Trigonal SnSbBr from first principles

SnSbBr was built from SnAsBr (P3m1; itself made from ZrSe2 by substitution) by replacing As by Sb.

How was it computed?
The geometry is from r2SCAN+D3(BJ) (VASP, 450 eV cutoff) under symmetry constraints. Values from PBE+D3(BJ) (GPAW) and optB88-vdW (VASP) follow a separate relaxation.

Computing times, on virtual CPUs of a shared server
Method | k-points | One run
r2SCAN+D3(BJ) (VASP) | 12×12×7 | not given
r2SCAN+D3(BJ) (GPAW) | 12×12×7 | 2.6 min on 8 CPUs
PBE+D3(BJ) (GPAW) | 12×12×7 | 2 min on 2 CPUs
optB88-vdW (VASP) | 12×12×7 | not given
r2SCAN (VASP) | 12×12×7 | not given
One run is the wall time to compute the 3-atom cell from scratch, at fixed geometry with those k-points, plus any analysis of its bands, orbitals and charges, which differs between methods.

A machine-learned potential finds that this structure, once disturbed, distorts and gains at least 102 meV per atom. The density of states is a broadened average over interpolated bands, and can be 20% or more from the value at the Fermi level itself. The orbitals' densities at the program's own Fermi level add up to more than the r2SCAN+D3(BJ) density of states. Two such values in three are over 10% too low, and some by half. The formation energy's elemental references include the Br2 molecule. The Fermi velocity is from interpolated bands, which at times puts it 10 to 20% too low.

Where are the atoms?
The crystal is trigonal (P3m1). Its primitive cell in fractional coordinates:
a, b, c = 4.296, 4.296, 6.063 Å; α, β, γ = 90°, 90°, 120°
Sb 0 0 0.7426
Br 0.6667 0.3333 0.295
Sn 0.3333 0.6667 0.9624

What does the calculation predict?
Property | r2SCAN+D3(BJ) | PBE+D3(BJ) | optB88-vdW
Formation energy (eV/atom) | −0.208 | −0.209 | n/a
Volume per atom (Å³) | 32.30 | 31.20 | 32.73
Density of states at E_F (states/eV per atom) | 0.17 | 0.36 | 0.37
Mean Fermi velocity (10⁵ m/s) | 3.0 | 4.0 | 3.7

It has no band gap in r2SCAN+D3(BJ), and the states at the Fermi level are mainly Sb p and Br p.

What is known of its stability?
At 0 K, local-orbital LDA in the program CP2K finds no imaginary vibration at the zone centre.